Relaxed structures from a DFT study of C on Sb's site in Sb2Se3 (Pnma)

They can include metastable forms and reference structures, such as a clean host or a free molecule. Learned potentials proposed many of the starting structures, and made any amorphous part.

A periodic cell (CSb23Se36, atomic moments summing to 0.5 μB), relaxed in r2SCAN+rVV10:
60
Lattice="0 0 -11.609 0 -11.9659 0 -12.0115 0 0" pbc="T T T"
Sb -4.319 -4.901 -11.239
Sb -4.024 -0.919 -11.168
Sb -4.286 -8.881 -11.073
Se -10.487 -9.001 -11.006
Se -10.507 -5.01 -11.021
Se -10.49 -1.047 -10.995
Se -6.717 -0.59 -10.644
Se -6.658 -4.883 -10.092
Se -6.635 -8.891 -9.969
Sb -11.689 -11.007 -9.667
Sb -11.71 -7.023 -9.709
Sb -11.717 -3.008 -9.679
Se -3.526 -2.853 -9.355
Se -3.447 -10.945 -9.325
Se -3.465 -6.889 -9.347
Se -9.528 -10.976 -8.081
Se -9.563 -6.968 -8.078
Se -9.558 -3.006 -8.078
Sb -5.729 -6.973 -7.937
Sb -5.672 -10.879 -7.785
Sb -5.694 -2.893 -7.74
Se -0.684 -8.966 -7.315
Se -0.7 -4.974 -7.27
Se -0.688 -0.987 -7.326
Se -4.539 -8.92 -6.487
Se -4.525 -4.797 -6.462
Se -4.464 -0.894 -6.375
Sb -10.309 -8.984 -6.292
Sb -10.308 -5.008 -6.262
Sb -10.316 -1.013 -6.297
Sb -1.768 -10.949 -5.358
Sb -1.78 -6.969 -5.397
Sb -1.769 -2.991 -5.37
Se -7.563 -10.952 -5.206
Se -7.577 -6.906 -5.237
Se -7.599 -2.884 -5.116
Se -11.391 -10.955 -4.329
Se -11.414 -6.99 -4.341
Se -11.391 -2.985 -4.312
Sb -6.232 -0.922 -3.976
Sb -6.377 -4.952 -3.859
Sb -6.548 -8.912 -3.75
Se -2.55 -8.965 -3.563
Se -2.555 -4.974 -3.574
Se -2.515 -0.965 -3.543
Se -8.549 -4.971 -2.268
Se -8.648 -8.944 -2.228
Sb -0.357 -8.929 -2.029
Sb -0.376 -4.956 -2.025
Sb -0.353 -0.956 -1.993
Se -8.186 -0.617 -1.94
Se -5.442 -10.925 -1.475
Se -5.389 -6.94 -1.466
Se -5.352 -2.984 -1.503
C -6.874 -11.89 -0.79
Se -1.564 -6.943 -0.66
Se -1.57 -2.942 -0.651
Se -1.534 -10.921 -0.638
Sb -7.835 -7.101 -0.532
Sb -7.743 -3.085 -0.443

A periodic cell (CSb23Se36, charge +1), relaxed in HSE06:
60
Lattice="0 0 -11.609 0 -11.9659 0 -12.0115 0 0" pbc="T T T"
Sb -4.255 -4.956 -11.29
Se -10.463 -9.006 -10.965
Sb -4.279 -8.915 -11.033
Se -10.463 -5.042 -10.966
Se -10.48 -1.072 -10.965
Sb -4.273 -1.014 -11.023
Se -6.638 -4.966 -10.178
Se -6.624 -8.963 -10.002
Se -6.636 -0.963 -10.039
Sb -11.616 -11.008 -9.644
Sb -11.632 -7.031 -9.644
Sb -11.642 -3.037 -9.638
Se -3.502 -6.96 -9.347
Se -3.532 -2.977 -9.322
Se -3.481 -10.966 -9.238
Se -9.535 -10.997 -8.017
Se -9.545 -7.001 -8.002
Se -9.549 -3.023 -8.012
Sb -5.717 -10.904 -7.887
Sb -5.679 -6.946 -7.845
Sb -5.688 -2.992 -7.785
Se -0.664 -8.986 -7.278
Se -0.666 -1.009 -7.279
Se -0.665 -4.991 -7.238
Se -4.562 -8.92 -6.426
Se -4.505 -4.96 -6.445
Se -4.578 -0.994 -6.395
Sb -10.328 -1.029 -6.251
Sb -10.33 -9.002 -6.242
Sb -10.322 -5.016 -6.222
Sb -1.736 -10.955 -5.355
Sb -1.745 -6.958 -5.358
Sb -1.742 -2.997 -5.366
Se -7.552 -11.004 -5.227
Se -7.623 -3.021 -5.068
Se -7.62 -7.012 -5.049
Se -11.412 -10.983 -4.299
Se -11.407 -6.992 -4.309
Se -11.409 -3.002 -4.298
Sb -6.256 -9.002 -4.06
Sb -6.24 -1.021 -4.1
Sb -6.429 -5.004 -3.713
Se -2.515 -8.97 -3.571
Se -2.522 -4.984 -3.564
Se -2.525 -0.988 -3.573
Se -8.291 -9.394 -2.085
Se -8.481 -4.977 -2.086
Sb -0.417 -8.967 -1.965
Sb -0.397 -4.97 -2
Sb -0.431 -0.972 -1.979
Se -8.331 -0.56 -2.015
C -7.361 -10.963 -1.713
Se -5.532 -10.971 -1.547
Se -5.303 -6.987 -1.417
Se -5.312 -2.951 -1.427
Se -1.576 -10.941 -0.62
Se -1.543 -6.952 -0.611
Se -1.55 -2.985 -0.614
Sb -7.627 -6.945 -0.305
Sb -7.618 -2.84 -0.288

A periodic cell (CSb23Se36, net moment 1 μB), relaxed in HSE06:
60
Lattice="0 0 -11.609 0 -11.9659 0 -12.0115 0 0" pbc="T T T"
Sb -4.266 -4.964 -11.221
Sb -4.31 -8.969 -11.111
Sb -4.327 -0.962 -11.098
Se -10.48 -8.991 -10.96
Se -10.48 -5.029 -10.956
Se -10.488 -1.066 -10.961
Se -6.638 -4.984 -10.146
Se -6.633 -8.971 -10.037
Se -6.647 -0.979 -10.03
Sb -11.623 -11.004 -9.625
Sb -11.659 -7.019 -9.642
Sb -11.669 -3.028 -9.645
Se -3.5 -6.966 -9.379
Se -3.501 -2.987 -9.371
Se -3.488 -10.959 -9.315
Se -9.526 -10.989 -8.022
Se -9.546 -6.99 -8.023
Se -9.553 -3.017 -8.026
Sb -5.656 -10.941 -7.822
Sb -5.635 -6.948 -7.84
Sb -5.643 -2.974 -7.841
Se -0.664 -8.983 -7.276
Se -0.664 -0.993 -7.276
Se -0.677 -4.983 -7.242
Se -4.512 -8.932 -6.445
Se -4.516 -4.959 -6.426
Se -4.539 -0.984 -6.43
Sb -10.318 -8.987 -6.256
Sb -10.315 -1.031 -6.261
Sb -10.327 -5.009 -6.235
Sb -1.743 -10.95 -5.362
Sb -1.762 -6.936 -5.372
Sb -1.754 -2.985 -5.375
Se -7.504 -11.003 -5.213
Se -7.63 -7.023 -5.055
Se -7.625 -2.996 -5.063
Se -11.41 -10.971 -4.311
Se -11.414 -6.985 -4.327
Se -11.409 -2.996 -4.321
Sb -6.293 -8.987 -3.972
Sb -6.293 -1.038 -3.956
Sb -6.475 -5.003 -3.697
Se -2.507 -8.957 -3.582
Se -2.515 -4.97 -3.573
Se -2.516 -0.989 -3.578
Se -8.253 -9.384 -2.065
Se -8.516 -4.982 -2.08
Se -8.262 -0.586 -2.055
Sb -0.408 -8.953 -1.99
Sb -0.381 -4.961 -2.008
Sb -0.41 -0.961 -1.992
C -7.353 -10.968 -1.554
Se -5.483 -10.966 -1.506
Se -5.344 -6.99 -1.434
Se -5.347 -2.966 -1.446
Se -1.56 -10.935 -0.638
Se -1.535 -6.94 -0.633
Se -1.537 -2.974 -0.638
Sb -7.644 -7.091 -0.291
Sb -7.645 -2.874 -0.301

A periodic cell (CSb23Se36, charge -1), relaxed in HSE06:
60
Lattice="0 0 -11.609 0 -11.9659 0 -12.0115 0 0" pbc="T T T"
Sb -4.343 -9.019 -11.175
Sb -4.256 -4.96 -11.151
Sb -4.359 -0.878 -11.185
Se -10.482 -8.995 -10.963
Se -10.485 -5.029 -10.956
Se -10.48 -1.057 -10.96
Se -6.618 -4.983 -10.103
Se -6.643 -0.983 -10.051
Se -6.635 -8.975 -10.044
Sb -11.67 -7.022 -9.659
Sb -11.671 -3.022 -9.66
Sb -11.625 -11.005 -9.624
Se -3.502 -10.958 -9.366
Se -3.46 -6.957 -9.385
Se -3.459 -3.004 -9.394
Se -9.524 -10.988 -8.028
Se -9.565 -6.993 -8.031
Se -9.563 -3.018 -8.032
Sb -5.597 -6.946 -7.872
Sb -5.592 -2.983 -7.885
Sb -5.626 -10.939 -7.76
Se -0.652 -8.982 -7.288
Se -0.666 -4.986 -7.255
Se -0.651 -0.992 -7.285
Se -4.461 -8.943 -6.474
Se -4.481 -0.974 -6.47
Se -4.529 -4.961 -6.402
Sb -10.305 -8.989 -6.255
Sb -10.3 -1.029 -6.258
Sb -10.317 -5.009 -6.231
Sb -1.737 -10.945 -5.385
Sb -1.773 -6.94 -5.385
Sb -1.761 -2.983 -5.389
Se -7.488 -10.996 -5.198
Se -7.647 -7.044 -5.066
Se -7.644 -2.973 -5.04
Se -11.402 -10.973 -4.323
Se -11.419 -6.984 -4.348
Se -11.411 -2.997 -4.341
Sb -6.333 -8.968 -3.899
Sb -6.31 -1.05 -3.884
Sb -6.537 -5.01 -3.671
Se -2.512 -8.963 -3.584
Se -2.501 -4.971 -3.584
Se -2.506 -0.982 -3.586
Se -8.57 -4.994 -2.083
Se -8.229 -9.41 -2.021
Sb -0.398 -8.948 -2.014
Sb -0.361 -4.96 -2.016
Sb -0.394 -0.964 -2.013
Se -8.22 -0.553 -2.039
Se -5.387 -6.996 -1.454
Se -5.386 -2.973 -1.473
Se -5.518 -10.959 -1.431
C -7.427 -10.97 -1.287
Se -1.543 -10.937 -0.661
Se -1.532 -6.941 -0.66
Se -1.529 -2.975 -0.663
Sb -7.673 -7.169 -0.297
Sb -7.665 -2.809 -0.304

A periodic cell (CSb23Se36, charge +1), relaxed in DD-RSH-CAM:
60
Lattice="0 0 -11.609 0 -11.9659 0 -12.0115 0 0" pbc="T T T"
Sb -4.245 -4.953 -11.284
Se -10.464 -9.001 -10.974
Sb -4.28 -8.92 -11.045
Se -10.461 -5.044 -10.975
Se -10.482 -1.08 -10.974
Sb -4.277 -1.015 -11.034
Se -6.634 -4.97 -10.159
Se -6.624 -8.963 -9.987
Se -6.634 -0.962 -10.013
Sb -11.625 -11.009 -9.653
Sb -11.644 -7.028 -9.645
Sb -11.657 -3.042 -9.642
Se -3.506 -6.958 -9.346
Se -3.531 -2.977 -9.317
Se -3.488 -10.967 -9.243
Se -9.536 -10.998 -8.021
Se -9.533 -7 -8.012
Se -9.545 -3.023 -8.022
Sb -5.723 -10.907 -7.874
Sb -5.685 -6.951 -7.837
Sb -5.694 -2.99 -7.778
Se -0.666 -8.991 -7.284
Se -0.669 -1.005 -7.287
Se -0.672 -4.987 -7.238
Se -4.548 -8.921 -6.42
Se -4.507 -4.96 -6.432
Se -4.568 -0.99 -6.394
Sb -10.324 -1.032 -6.251
Sb -10.323 -8.998 -6.244
Sb -10.317 -5.016 -6.228
Sb -1.744 -10.957 -5.355
Sb -1.755 -6.958 -5.362
Sb -1.751 -2.993 -5.367
Se -7.548 -11.006 -5.23
Se -7.622 -7.013 -5.054
Se -7.62 -3.017 -5.082
Se -11.409 -10.981 -4.293
Se -11.409 -6.99 -4.301
Se -11.407 -3.007 -4.29
Sb -6.245 -8.999 -4.066
Sb -6.232 -1.024 -4.095
Sb -6.415 -5.001 -3.734
Se -2.513 -8.968 -3.566
Se -2.517 -4.983 -3.561
Se -2.535 -0.987 -3.566
Se -8.299 -9.391 -2.083
Se -8.469 -4.974 -2.088
Sb -0.407 -8.967 -1.958
Sb -0.383 -4.967 -1.995
Sb -0.422 -0.974 -1.979
Se -8.342 -0.558 -2.01
C -7.372 -10.96 -1.717
Se -5.538 -10.97 -1.549
Se -5.306 -6.981 -1.431
Se -5.313 -2.954 -1.443
Se -1.577 -10.941 -0.611
Se -1.539 -6.948 -0.601
Se -1.546 -2.983 -0.604
Sb -7.63 -6.957 -0.304
Sb -7.618 -2.847 -0.289

A periodic cell (CSb23Se36, net moment 1 μB), relaxed in DD-RSH-CAM:
60
Lattice="0 0 -11.609 0 -11.9659 0 -12.0115 0 0" pbc="T T T"
Sb -4.259 -4.965 -11.221
Sb -4.303 -8.97 -11.114
Sb -4.32 -0.962 -11.101
Se -10.477 -8.992 -10.969
Se -10.476 -5.031 -10.966
Se -10.484 -1.068 -10.97
Se -6.637 -4.985 -10.133
Se -6.632 -8.972 -10.026
Se -6.645 -0.977 -10.018
Sb -11.67 -7.02 -9.654
Sb -11.679 -3.03 -9.657
Sb -11.633 -11.005 -9.636
Se -3.499 -6.968 -9.37
Se -3.5 -2.984 -9.362
Se -3.485 -10.958 -9.305
Se -9.528 -10.989 -8.03
Se -9.548 -6.99 -8.029
Se -9.555 -3.017 -8.034
Sb -5.666 -10.94 -7.812
Sb -5.646 -6.947 -7.833
Sb -5.653 -2.974 -7.834
Se -0.661 -8.983 -7.287
Se -0.676 -4.983 -7.253
Se -0.662 -0.992 -7.287
Se -4.506 -8.93 -6.439
Se -4.516 -4.959 -6.414
Se -4.533 -0.984 -6.424
Sb -10.311 -8.987 -6.251
Sb -10.309 -1.03 -6.256
Sb -10.321 -5.008 -6.231
Sb -1.748 -10.95 -5.366
Sb -1.768 -6.937 -5.376
Sb -1.759 -2.985 -5.379
Se -7.51 -11.003 -5.22
Se -7.632 -7.022 -5.065
Se -7.626 -2.999 -5.074
Se -11.41 -10.971 -4.3
Se -11.415 -6.986 -4.316
Se -11.409 -2.996 -4.309
Sb -6.286 -8.986 -3.98
Sb -6.285 -1.04 -3.965
Sb -6.468 -5.004 -3.706
Se -2.503 -8.957 -3.574
Se -2.513 -4.969 -3.565
Se -2.512 -0.989 -3.57
Se -8.259 -9.385 -2.071
Se -8.519 -4.982 -2.087
Se -8.269 -0.584 -2.061
Sb -0.396 -8.952 -1.979
Sb -0.37 -4.96 -1.998
Sb -0.399 -0.96 -1.982
C -7.36 -10.967 -1.557
Se -5.484 -10.966 -1.514
Se -5.348 -2.966 -1.456
Se -5.344 -6.99 -1.443
Se -1.562 -10.933 -0.631
Se -1.539 -6.939 -0.625
Se -1.541 -2.973 -0.629
Sb -7.652 -7.09 -0.291
Sb -7.652 -2.874 -0.3

A periodic cell (CSb23Se36, charge -1), relaxed in DD-RSH-CAM:
60
Lattice="0 0 -11.609 0 -11.9659 0 -12.0115 0 0" pbc="T T T"
Sb -4.335 -9.017 -11.17
Sb -4.251 -4.961 -11.154
Sb -4.352 -0.881 -11.178
Se -10.481 -8.995 -10.973
Se -10.484 -5.03 -10.964
Se -10.479 -1.061 -10.969
Se -6.622 -4.982 -10.095
Se -6.638 -8.974 -10.031
Se -6.645 -0.986 -10.036
Sb -11.682 -7.023 -9.664
Sb -11.683 -3.024 -9.665
Sb -11.636 -11.006 -9.627
Se -3.49 -10.957 -9.356
Se -3.455 -6.961 -9.378
Se -3.456 -2.999 -9.386
Se -9.519 -10.988 -8.036
Se -9.558 -6.994 -8.04
Se -9.557 -3.019 -8.041
Sb -5.609 -6.948 -7.871
Sb -5.603 -2.984 -7.883
Sb -5.637 -10.938 -7.759
Se -0.656 -8.983 -7.293
Se -0.673 -4.986 -7.26
Se -0.655 -0.991 -7.291
Se -4.461 -8.942 -6.466
Se -4.483 -0.973 -6.461
Se -4.526 -4.962 -6.393
Sb -10.299 -8.988 -6.258
Sb -10.294 -1.029 -6.26
Sb -10.313 -5.01 -6.235
Sb -1.743 -10.946 -5.384
Sb -1.78 -6.94 -5.384
Sb -1.767 -2.983 -5.389
Se -7.489 -10.996 -5.205
Se -7.648 -7.04 -5.077
Se -7.645 -2.977 -5.052
Se -11.397 -10.973 -4.317
Se -11.415 -6.984 -4.341
Se -11.405 -2.998 -4.335
Sb -6.325 -8.963 -3.908
Sb -6.301 -1.056 -3.892
Sb -6.523 -5.011 -3.679
Se -2.516 -8.963 -3.577
Se -2.505 -4.97 -3.576
Se -2.511 -0.982 -3.58
Se -8.572 -4.994 -2.09
Se -8.233 -9.413 -2.026
Sb -0.388 -8.947 -2.01
Sb -0.35 -4.959 -2.015
Sb -0.384 -0.963 -2.01
Se -8.225 -0.545 -2.046
Se -5.381 -6.996 -1.459
Se -5.381 -2.972 -1.478
Se -5.524 -10.958 -1.435
C -7.434 -10.969 -1.278
Se -1.543 -10.935 -0.653
Se -1.532 -6.938 -0.652
Se -1.529 -2.975 -0.655
Sb -7.679 -7.165 -0.3
Sb -7.671 -2.812 -0.308
